Relaxed structures: ZrO2

In ZrO2, one Zr atom in 8 was replaced by Ti, Y or Nb. All runs used one cell of 24 atoms, in which the atoms and the lattice relaxed.

Ti substituting for Zr in ZrO2 (P42/nmc), 1 in 8, relaxed in r2SCAN (doubtful: the cells may differ in a second way, such as a distortion that only some of them made, so their differences needn't come from the stated change):
{"group": "I-4m2", "cell": {"a": 7.213, "c": 10.203}, "sites": [["O", "8i", 0, 0.2118, 0.3943], ["O", "8i", 0, 0.2143, 0.893], ["O", "8i", 0, 0.2738, 0.6372], ["O", "8i", 0, 0.2876, 0.1441], ["Ti", "2c", 0, 0.5, 0.25], ["Zr", "2d", 0, 0.5, 0.75], ["Zr", "4e", 0, 0, 0.2523], ["Zr", "8g", 0.2477, 0.2477, 0.5]]}

Y substituting for Zr in ZrO2 (P42/nmc), 1 in 8, spin-polarized, relaxed in PBEsol:
{"group": "I-4m2", "cell": {"a": 7.246, "c": 10.334}, "sites": [["O", "8i", 0, 0.2297, 0.1386], ["O", "8i", 0, 0.2427, 0.6497], ["O", "8i", 0, 0.2536, 0.4005], ["O", "8i", 0, 0.2732, 0.8974], ["Y", "2c", 0, 0.5, 0.25], ["Zr", "2d", 0, 0.5, 0.75], ["Zr", "4e", 0, 0, 0.2516], ["Zr", "8g", 0.2485, 0.2485, 0]]}

Nb substituting for Zr in ZrO2 (P42/nmc), 1 in 8, spin-polarized, relaxed in PBEsol:
{"group": "I-4m2", "cell": {"a": 7.163, "c": 10.286}, "sites": [["Nb", "2c", 0, 0.5, 0.25], ["O", "8i", 0, 0.2354, 0.8982], ["O", "8i", 0, 0.2373, 0.3969], ["O", "8i", 0, 0.2575, 0.6466], ["O", "8i", 0, 0.2608, 0.1498], ["Zr", "2d", 0, 0.5, 0.75], ["Zr", "4e", 0, 0, 0.2503], ["Zr", "8g", 0.2491, 0.2491, 0.5]]}
